Relaxed structures: WZnAl2

Biaxial strain was applied to WZnAl2 in the (001) plane. Positive strain is tensile. The atoms and the rest of the lattice relaxed, so that the only stress is the imposed one.

WZnAl2 (I-4m2), relaxed in SOGGA (VASP):
{"group": "I-4m2", "cell": {"a": 3.69, "c": 8.424}, "sites": [["Al", "2b", 0, 0, 0.5], ["Al", "2c", 0, 0.5, 0.25], ["W", "2a", 0, 0, 0], ["Zn", "2d", 0, 0.5, 0.75]]}

WZnAl2 (I-4m2), -2% biaxial strain in the (001) plane, relaxed in r2SCAN (our DFT code):
{"group": "I-4m2", "cell": {"a": 3.629, "c": 8.536}, "sites": [["Al", "2b", 0, 0, 0.5], ["Al", "2c", 0, 0.5, 0.25], ["W", "2a", 0, 0, 0], ["Zn", "2d", 0, 0.5, 0.75]]}

WZnAl2 (I-4m2), -2% biaxial strain in the (001) plane, relaxed in PBEsol (our DFT code):
{"group": "I-4m2", "cell": {"a": 3.62, "c": 8.527}, "sites": [["Al", "2b", 0, 0, 0.5], ["Al", "2c", 0, 0.5, 0.25], ["W", "2a", 0, 0, 0], ["Zn", "2d", 0, 0.5, 0.75]]}

WZnAl2 (I-4m2), -2% biaxial strain in the (001) plane, relaxed in SOGGA (VASP):
{"group": "I-4m2", "cell": {"a": 3.616, "c": 8.506}, "sites": [["Al", "2b", 0, 0, 0.5], ["Al", "2c", 0, 0.5, 0.25], ["W", "2a", 0, 0, 0], ["Zn", "2d", 0, 0.5, 0.75]]}

WZnAl2 (I-4m2), -2% biaxial strain in the (001) plane, relaxed in r2SCAN+rVV10 (our DFT code):
{"group": "I-4m2", "cell": {"a": 3.622, "c": 8.515}, "sites": [["Al", "2b", 0, 0, 0.5], ["Al", "2c", 0, 0.5, 0.25], ["W", "2a", 0, 0, 0], ["Zn", "2d", 0, 0.5, 0.75]]}

WZnAl2 (I-4m2), -2% biaxial strain in the (001) plane, relaxed in HSE06 (our DFT code):
{"group": "I-4m2", "cell": {"a": 3.631, "c": 8.574}, "sites": [["Al", "2b", 0, 0, 0.5], ["Al", "2c", 0, 0.5, 0.25], ["W", "2a", 0, 0, 0], ["Zn", "2d", 0, 0.5, 0.75]]}

WZnAl2 (I-4m2), -1% biaxial strain in the (001) plane, relaxed in r2SCAN (our DFT code):
{"group": "I-4m2", "cell": {"a": 3.666, "c": 8.496}, "sites": [["Al", "2b", 0, 0, 0.5], ["Al", "2c", 0, 0.5, 0.25], ["W", "2a", 0, 0, 0], ["Zn", "2d", 0, 0.5, 0.75]]}

WZnAl2 (I-4m2), -1% biaxial strain in the (001) plane, relaxed in PBEsol (our DFT code):
{"group": "I-4m2", "cell": {"a": 3.657, "c": 8.487}, "sites": [["Al", "2b", 0, 0, 0.5], ["Al", "2c", 0, 0.5, 0.25], ["W", "2a", 0, 0, 0], ["Zn", "2d", 0, 0.5, 0.75]]}

WZnAl2 (I-4m2), -1% biaxial strain in the (001) plane, relaxed in SOGGA (VASP):
{"group": "I-4m2", "cell": {"a": 3.653, "c": 8.465}, "sites": [["Al", "2b", 0, 0, 0.5], ["Al", "2c", 0, 0.5, 0.25], ["W", "2a", 0, 0, 0], ["Zn", "2d", 0, 0.5, 0.75]]}

WZnAl2 (I-4m2), -1% biaxial strain in the (001) plane, relaxed in r2SCAN+rVV10 (our DFT code):
{"group": "I-4m2", "cell": {"a": 3.658, "c": 8.476}, "sites": [["Al", "2b", 0, 0, 0.5], ["Al", "2c", 0, 0.5, 0.25], ["W", "2a", 0, 0, 0], ["Zn", "2d", 0, 0.5, 0.75]]}

WZnAl2 (I-4m2), -1% biaxial strain in the (001) plane, relaxed in HSE06 (our DFT code):
{"group": "I-4m2", "cell": {"a": 3.668, "c": 8.537}, "sites": [["Al", "2b", 0, 0, 0.5], ["Al", "2c", 0, 0.5, 0.25], ["W", "2a", 0, 0, 0], ["Zn", "2d", 0, 0.5, 0.75]]}

WZnAl2 (I-4m2), +1% biaxial strain in the (001) plane, relaxed in r2SCAN (our DFT code):
{"group": "I-4m2", "cell": {"a": 3.74, "c": 8.416}, "sites": [["Al", "2b", 0, 0, 0.5], ["Al", "2c", 0, 0.5, 0.25], ["W", "2a", 0, 0, 0], ["Zn", "2d", 0, 0.5, 0.75]]}

WZnAl2 (I-4m2), +1% biaxial strain in the (001) plane, relaxed in PBEsol (our DFT code):
{"group": "I-4m2", "cell": {"a": 3.731, "c": 8.404}, "sites": [["Al", "2b", 0, 0, 0.5], ["Al", "2c", 0, 0.5, 0.25], ["W", "2a", 0, 0, 0], ["Zn", "2d", 0, 0.5, 0.75]]}

WZnAl2 (I-4m2), +1% biaxial strain in the (001) plane, relaxed in SOGGA (VASP):
{"group": "I-4m2", "cell": {"a": 3.727, "c": 8.383}, "sites": [["Al", "2b", 0, 0, 0.5], ["Al", "2c", 0, 0.5, 0.25], ["W", "2a", 0, 0, 0], ["Zn", "2d", 0, 0.5, 0.75]]}

WZnAl2 (I-4m2), +1% biaxial strain in the (001) plane, relaxed in r2SCAN+rVV10 (our DFT code):
{"group": "I-4m2", "cell": {"a": 3.732, "c": 8.397}, "sites": [["Al", "2b", 0, 0, 0.5], ["Al", "2c", 0, 0.5, 0.25], ["W", "2a", 0, 0, 0], ["Zn", "2d", 0, 0.5, 0.75]]}

WZnAl2 (I-4m2), +1% biaxial strain in the (001) plane, relaxed in HSE06 (our DFT code):
{"group": "I-4m2", "cell": {"a": 3.742, "c": 8.463}, "sites": [["Al", "2b", 0, 0, 0.5], ["Al", "2c", 0, 0.5, 0.25], ["W", "2a", 0, 0, 0], ["Zn", "2d", 0, 0.5, 0.75]]}

WZnAl2 (I-4m2), +2% biaxial strain in the (001) plane, relaxed in r2SCAN (our DFT code):
{"group": "I-4m2", "cell": {"a": 3.777, "c": 8.375}, "sites": [["Al", "2b", 0, 0, 0.5], ["Al", "2c", 0, 0.5, 0.25], ["W", "2a", 0, 0, 0], ["Zn", "2d", 0, 0.5, 0.75]]}

WZnAl2 (I-4m2), +2% biaxial strain in the (001) plane, relaxed in PBEsol (our DFT code):
{"group": "I-4m2", "cell": {"a": 3.768, "c": 8.362}, "sites": [["Al", "2b", 0, 0, 0.5], ["Al", "2c", 0, 0.5, 0.25], ["W", "2a", 0, 0, 0], ["Zn", "2d", 0, 0.5, 0.75]]}

WZnAl2 (I-4m2), +2% biaxial strain in the (001) plane, relaxed in SOGGA (VASP):
{"group": "I-4m2", "cell": {"a": 3.764, "c": 8.34}, "sites": [["Al", "2b", 0, 0, 0.5], ["Al", "2c", 0, 0.5, 0.25], ["W", "2a", 0, 0, 0], ["Zn", "2d", 0, 0.5, 0.75]]}

WZnAl2 (I-4m2), +2% biaxial strain in the (001) plane, relaxed in r2SCAN+rVV10 (our DFT code):
{"group": "I-4m2", "cell": {"a": 3.769, "c": 8.356}, "sites": [["Al", "2b", 0, 0, 0.5], ["Al", "2c", 0, 0.5, 0.25], ["W", "2a", 0, 0, 0], ["Zn", "2d", 0, 0.5, 0.75]]}

WZnAl2 (I-4m2), +2% biaxial strain in the (001) plane, relaxed in HSE06 (our DFT code):
{"group": "I-4m2", "cell": {"a": 3.779, "c": 8.425}, "sites": [["Al", "2b", 0, 0, 0.5], ["Al", "2c", 0, 0.5, 0.25], ["W", "2a", 0, 0, 0], ["Zn", "2d", 0, 0.5, 0.75]]}

WZnAl2 (I-4m2), +2% biaxial strain in the (001) plane, other dimensions held, relaxed in r2SCAN (our DFT code):
{"group": "I-4m2", "cell": {"a": 3.777, "c": 8.457}, "sites": [["Al", "2b", 0, 0, 0.5], ["Al", "2c", 0, 0.5, 0.25], ["W", "2a", 0, 0, 0], ["Zn", "2d", 0, 0.5, 0.75]]}

WZnAl2 (I-4m2), +2% biaxial strain in the (001) plane, other dimensions held, relaxed in PBEsol (our DFT code):
{"group": "I-4m2", "cell": {"a": 3.768, "c": 8.446}, "sites": [["Al", "2b", 0, 0, 0.5], ["Al", "2c", 0, 0.5, 0.25], ["W", "2a", 0, 0, 0], ["Zn", "2d", 0, 0.5, 0.75]]}

WZnAl2 (I-4m2), +2% biaxial strain in the (001) plane, other dimensions held, relaxed in SOGGA (VASP):
{"group": "I-4m2", "cell": {"a": 3.764, "c": 8.424}, "sites": [["Al", "2b", 0, 0, 0.5], ["Al", "2c", 0, 0.5, 0.25], ["W", "2a", 0, 0, 0], ["Zn", "2d", 0, 0.5, 0.75]]}

WZnAl2 (I-4m2), +2% biaxial strain in the (001) plane, other dimensions held, relaxed in r2SCAN+rVV10 (our DFT code):
{"group": "I-4m2", "cell": {"a": 3.769, "c": 8.437}, "sites": [["Al", "2b", 0, 0, 0.5], ["Al", "2c", 0, 0.5, 0.25], ["W", "2a", 0, 0, 0], ["Zn", "2d", 0, 0.5, 0.75]]}

WZnAl2 (I-4m2), +2% biaxial strain in the (001) plane, other dimensions held, relaxed in HSE06 (our DFT code):
{"group": "I-4m2", "cell": {"a": 3.779, "c": 8.5}, "sites": [["Al", "2b", 0, 0, 0.5], ["Al", "2c", 0, 0.5, 0.25], ["W", "2a", 0, 0, 0], ["Zn", "2d", 0, 0.5, 0.75]]}
